Relaxed structures: YLuO3

In YLuO3, one O atom in 18 (site 7 of 9) was replaced by N or S. All runs used one cell of 30 atoms, in which the atoms and the lattice relaxed.

YLuO3 (Cm), relaxed in r2SCAN+D3(BJ)-ATM:
{"group": "Cm", "cell": {"a": 13.754, "b": 3.44, "c": 8.481, "beta": 99.69}, "sites": [["Lu", "2a", 0.1928, 0.5, 0.1375], ["Lu", "2a", 0.3083, 0, 0.8615], ["Lu", "2a", 0.3657, 0, 0.5139], ["O", "2a", 0.0266, 0.5, 0.6546], ["O", "2a", 0.1292, 0, 0.281], ["O", "2a", 0.1758, 0, 0.9727], ["O", "2a", 0.2068, 0, 0.6279], ["O", "2a", 0.296, 0.5, 0.3748], ["O", "2a", 0.3242, 0.5, 0.0264], ["O", "2a", 0.3704, 0.5, 0.7158], ["O", "2a", 0.4704, 0, 0.3461], ["O", "2a", 0.499, 0, 0.9998], ["Y", "2a", 0.033, 0, 0.8144], ["Y", "2a", 0.1361, 0.5, 0.4866], ["Y", "2a", 0.4655, 0.5, 0.1869]]}

N substituting for O (site 7 of 9) in YLuO3 (Cm), 1 in 18, spin-polarized, relaxed in HSE06:
30
Lattice="-0.0251 -6.8894 0.0101 6.9205 -1.6973 -0.0024 -1.502 3.427 8.4089" pbc="T T T"
O 0.089 -1.722 0.029
O 4.44 -1.708 0.207
N 4.428 -5.098 0.253
Lu 2.437 -1.73 1.139
Lu 2.422 -5.192 1.239
Y 6.22 -5.132 1.557
Y 6.16 -1.699 1.564
O 1.349 -3.438 2.387
O 1.337 -0.007 2.375
O 6.006 -6.853 2.905
O 6.007 -3.423 2.903
O 3.502 -1.712 3.115
O 3.407 -5.17 3.221
Lu 1.111 -5.167 4.124
Lu 1.111 -1.719 4.094
Y 4.251 -3.432 4.316
Y 4.284 0 4.305
O 1.887 -3.434 5.246
O 1.874 -0.007 5.243
O -0.584 -1.745 5.515
O -0.56 1.71 5.528
O 4.046 -5.17 6.049
O 4.075 -1.703 6.001
Y -0.762 -0.023 6.844
Y -0.786 -3.455 6.861
Lu 2.925 -3.448 7.248
Lu 2.955 0.025 7.208
O 0.94 -3.442 8.19
O 0.981 -0.081 8.185
O 5.348 -3.42 8.401

N substituting for O (site 7 of 9) in YLuO3 (Cm), 1 in 18, spin-polarized, relaxed in PBEsol:
30
Lattice="-0.0114 -6.8616 0.005 6.8489 -1.704 0.0089 -1.4773 3.4223 8.3561" pbc="T T T"
O 0.102 -1.713 0.026
O 4.391 -1.715 0.21
N 4.396 -5.101 0.261
Lu 2.411 -1.712 1.137
Lu 2.427 -5.163 1.225
Y 6.164 -5.133 1.528
Y 6.091 -1.707 1.576
O 1.355 -3.419 2.378
O 1.341 -0.012 2.369
O 5.975 -6.836 2.899
O 5.964 -3.434 2.894
O 3.484 -1.71 3.084
O 3.374 -5.15 3.203
Lu 1.114 -5.148 4.089
Lu 1.101 -1.715 4.063
Y 4.214 -3.424 4.3
Y 4.241 -0.002 4.295
O 1.868 -3.419 5.226
O 1.832 -0.011 5.235
O -0.58 -1.731 5.462
O -0.561 1.715 5.478
O 4.014 -5.158 6.015
O 4.03 -1.698 5.967
Y -0.745 -3.433 6.807
Y -0.727 -0.014 6.776
Lu 2.941 -3.429 7.224
Lu 2.929 0.013 7.19
O 0.968 -3.406 8.146
O 0.968 -0.059 8.146
O 5.324 -3.426 8.342

N substituting for O (site 7 of 9) in YLuO3 (Cm), 1 in 18, spin-polarized, relaxed in r2SCAN:
30
Lattice="-0.0222 -6.8876 0.0102 6.9012 -1.6998 0.0113 -1.4825 3.4267 8.4008" pbc="T T T"
O 0.105 -1.72 0.032
O 4.42 -1.712 0.21
N 4.419 -5.096 0.261
Lu 2.428 -1.725 1.144
Lu 2.433 -5.19 1.247
Y 6.208 -5.137 1.556
Y 6.136 -1.703 1.579
O 1.358 -3.436 2.393
O 1.346 -0.006 2.379
O 6.008 -6.853 2.921
O 6.005 -3.43 2.917
O 3.505 -1.713 3.104
O 3.399 -5.171 3.223
Lu 1.117 -5.167 4.117
Lu 1.111 -1.721 4.088
Y 4.244 -3.433 4.327
Y 4.279 -0.001 4.317
O 1.883 -3.432 5.255
O 1.858 -0.01 5.254
O -0.573 -1.745 5.498
O -0.549 1.713 5.511
O 4.067 -1.701 6.009
O 4.041 -5.174 6.058
Y -0.731 -0.022 6.825
Y -0.757 -3.453 6.853
Lu 2.955 0.019 7.215
Lu 2.938 -3.445 7.258
O 0.962 -3.434 8.195
O 0.99 -0.082 8.19
O 5.347 -3.428 8.396

N substituting for O (site 7 of 9) in YLuO3 (Cm), 1 in 18, spin-polarized, relaxed in r2SCAN+D3(BJ)-ATM:
30
Lattice="-0.0216 -6.8779 0.0103 6.88 -1.6978 0.0141 -1.4747 3.4218 8.386" pbc="T T T"
O 0.099 -1.717 0.028
O 4.408 -1.708 0.21
N 4.405 -5.089 0.264
Lu 2.421 -1.723 1.144
Lu 2.422 -5.182 1.244
Y 6.188 -5.131 1.556
Y 6.113 -1.702 1.582
O 1.358 -3.43 2.392
O 1.343 -0.01 2.38
O 5.994 -6.843 2.92
O 5.989 -3.428 2.916
O 3.504 -1.711 3.095
O 3.392 -5.164 3.217
Lu 1.115 -5.161 4.11
Lu 1.108 -1.719 4.08
Y 4.233 -3.43 4.321
Y 4.267 -0.001 4.312
O 1.874 -3.428 5.25
O 1.851 -0.011 5.251
O -0.572 -1.742 5.487
O -0.548 1.71 5.5
O 4.03 -5.165 6.047
O 4.055 -1.701 6
Y -0.749 -3.448 6.84
Y -0.723 -0.021 6.812
Lu 2.935 -3.439 7.246
Lu 2.954 0.019 7.206
O 0.963 -3.429 8.183
O 0.99 -0.08 8.177
O 5.338 -3.424 8.386

S substituting for O (site 7 of 9) in YLuO3 (Cm), 1 in 18, relaxed in HSE06:
30
Lattice="0.0091 -6.8454 -0.0652 7.1985 -1.7205 0.029 -1.5158 3.5037 8.4898" pbc="T T T"
O 0.062 -1.7 -0.003
O 0.267 -5.169 0.104
O 4.67 -1.752 0.11
S 4.679 -5.28 0.458
Lu 2.298 -5.227 1.168
Lu 2.713 -1.711 1.173
Y 6.892 -5.03 1.562
Y 6.289 -1.66 1.657
O 1.381 -0.105 2.441
O 1.635 -3.283 2.452
O 6.514 -6.753 2.933
O 4.158 -1.609 2.916
O 6.292 -3.475 2.951
O 3.439 -5.17 3.325
Lu 1.249 -5.081 4.148
Y 4.434 -3.38 4.249
Lu 0.985 -1.628 4.164
Y 4.668 0.073 4.291
O 1.981 -3.299 5.18
O 1.649 0.02 5.436
O -0.714 -1.67 5.544
O -0.576 1.862 5.594
O 4.18 -5.107 6.022
O 4.24 -1.587 5.962
Y -0.71 0.092 6.843
Y -0.894 -3.368 6.973
Lu 2.935 -3.462 7.091
Lu 2.983 0.082 7.173
O 1 -3.427 8.111
O 0.996 0.091 8.257

S substituting for O (site 7 of 9) in YLuO3 (Cm), 1 in 18, relaxed in PBEsol:
30
Lattice="0.0091 -6.8107 -0.061 7.1379 -1.712 0.0377 -1.4938 3.4813 8.4325" pbc="T T T"
O 0.07 -1.682 -0.002
O 0.268 -5.146 0.1
O 4.633 -1.744 0.108
S 4.649 -5.248 0.468
Lu 2.294 -5.205 1.181
Lu 2.695 -1.696 1.176
Y 6.863 -5.011 1.55
Y 6.24 -1.659 1.65
O 1.38 -0.114 2.436
O 1.65 -3.255 2.466
O 6.481 -6.722 2.926
O 6.24 -3.469 2.936
O 4.138 -1.595 2.886
O 3.399 -5.154 3.3
Lu 1.234 -5.062 4.13
Lu 0.974 -1.628 4.133
Y 4.389 -3.362 4.223
Y 4.638 0.074 4.27
O 1.953 -3.286 5.163
O 1.593 0.012 5.433
O -0.728 -1.666 5.488
O -0.571 1.857 5.549
O 4.195 -1.58 5.926
O 4.137 -5.094 5.979
Y -0.674 0.087 6.785
Y -0.878 -3.347 6.927
Lu 2.924 -3.443 7.053
Lu 2.962 0.073 7.132
O 1.008 -3.407 8.072
O 0.997 0.083 8.228

S substituting for O (site 7 of 9) in YLuO3 (Cm), 1 in 18, relaxed in r2SCAN:
30
Lattice="0.0076 -6.842 -0.0571 7.1869 -1.7183 0.0416 -1.5002 3.4917 8.48" pbc="T T T"
O 0.073 -1.688 0.009
O 0.274 -5.168 0.112
O 4.659 -1.747 0.112
S 4.677 -5.264 0.467
Lu 2.308 -5.225 1.189
Lu 2.706 -1.705 1.18
Y 6.892 -5.036 1.578
Y 6.283 -1.668 1.659
O 1.391 -0.11 2.443
O 1.649 -3.279 2.469
O 4.144 -1.61 2.912
O 6.512 -6.755 2.953
O 6.288 -3.477 2.967
O 3.425 -5.175 3.324
Lu 1.243 -5.088 4.153
Lu 0.993 -1.636 4.16
Y 4.423 -3.382 4.256
Y 4.657 0.069 4.3
O 1.968 -3.307 5.194
O 1.655 0.012 5.435
O -0.704 -1.676 5.532
O -0.565 1.85 5.584
O 4.175 -5.114 6.027
O 4.229 -1.599 5.973
Y -0.695 0.082 6.84
Y -0.873 -3.37 6.968
Lu 2.939 -3.464 7.096
Lu 2.98 0.077 7.173
O 1.016 -3.43 8.12
O 1.008 0.083 8.262

S substituting for O (site 7 of 9) in YLuO3 (Cm), 1 in 18, relaxed in r2SCAN+D3(BJ)-ATM:
30
Lattice="0.0074 -6.8295 -0.0557 7.1656 -1.715 0.0438 -1.4934 3.4837 8.462" pbc="T T T"
O 0.072 -1.683 0.007
O 0.268 -5.158 0.108
O 4.647 -1.744 0.113
S 4.664 -5.254 0.474
Lu 2.302 -5.216 1.191
Lu 2.698 -1.7 1.18
Y 6.877 -5.027 1.574
Y 6.265 -1.666 1.656
O 1.388 -0.112 2.439
O 1.649 -3.269 2.473
O 6.496 -6.742 2.949
O 4.132 -1.605 2.907
O 6.268 -3.473 2.961
O 3.413 -5.167 3.316
Lu 1.24 -5.081 4.147
Lu 0.992 -1.636 4.15
Y 4.408 -3.376 4.247
Y 4.643 0.069 4.293
O 1.961 -3.303 5.19
O 1.649 0.009 5.43
O -0.705 -1.674 5.516
O -0.563 1.845 5.57
O 4.163 -5.107 6.013
O 4.216 -1.598 5.964
Y -0.689 0.079 6.824
Y -0.866 -3.364 6.951
Lu 2.938 -3.458 7.085
Lu 2.976 0.073 7.161
O 1.016 -3.423 8.106
O 1.005 0.08 8.25
